Relaxed structures: NaAg4Sb2

A uniaxial stress strained NaAg4Sb2 along [1-100]. Positive strain is tensile. Indices refer to the conventional cell of the ordered crystal (R-3m). The atoms and the rest of the lattice relaxed, so that the only stress is the imposed one.

NaAg4Sb2 (R-3m), -1.5% uniaxial strain along [1-100], relaxed in PBEsol (VASP):
{"group": "C2/m", "cell": {"a": 7.908, "b": 4.678, "c": 8.743, "beta": 108.81}, "sites": [["Ag", "4i", 0.06, 0.5, 0.6828], ["Ag", "4i", 0.1424, 0, 0.4259], ["Na", "2a", 0, 0, 0], ["Sb", "4i", 0.2452, 0.5, 0.2312]]}

NaAg4Sb2 (R-3m), +1.5% uniaxial strain along [1-100], relaxed in PBEsol (VASP):
{"group": "C2/m", "cell": {"a": 8.152, "b": 4.588, "c": 8.574, "beta": 106.91}, "sites": [["Ag", "4i", 0.0628, 0.5, 0.6833], ["Ag", "4i", 0.1403, 0, 0.4238], ["Na", "2a", 0, 0, 0], ["Sb", "4i", 0.2415, 0.5, 0.2309]]}

NaAg4Sb2 (R-3m), +3% uniaxial strain along [1-100], relaxed in PBEsol (VASP):
{"group": "C2/m", "cell": {"a": 8.275, "b": 4.535, "c": 8.496, "beta": 105.52}, "sites": [["Ag", "4i", 0.0644, 0.5, 0.6825], ["Ag", "4i", 0.1392, 0, 0.4239], ["Na", "2a", 0, 0, 0], ["Sb", "4i", 0.2391, 0.5, 0.2308]]}

NaAg4Sb2 (R-3m), +3% uniaxial strain along [1-100], other dimensions held, relaxed in PBEsol (VASP):
{"group": "C2/m", "cell": {"a": 8.272, "b": 4.637, "c": 8.678, "beta": 108.53}, "sites": [["Ag", "4i", 0.0625, 0.5, 0.6815], ["Ag", "4i", 0.1404, 0, 0.4208], ["Na", "2a", 0, 0, 0], ["Sb", "4i", 0.2409, 0.5, 0.2351]]}
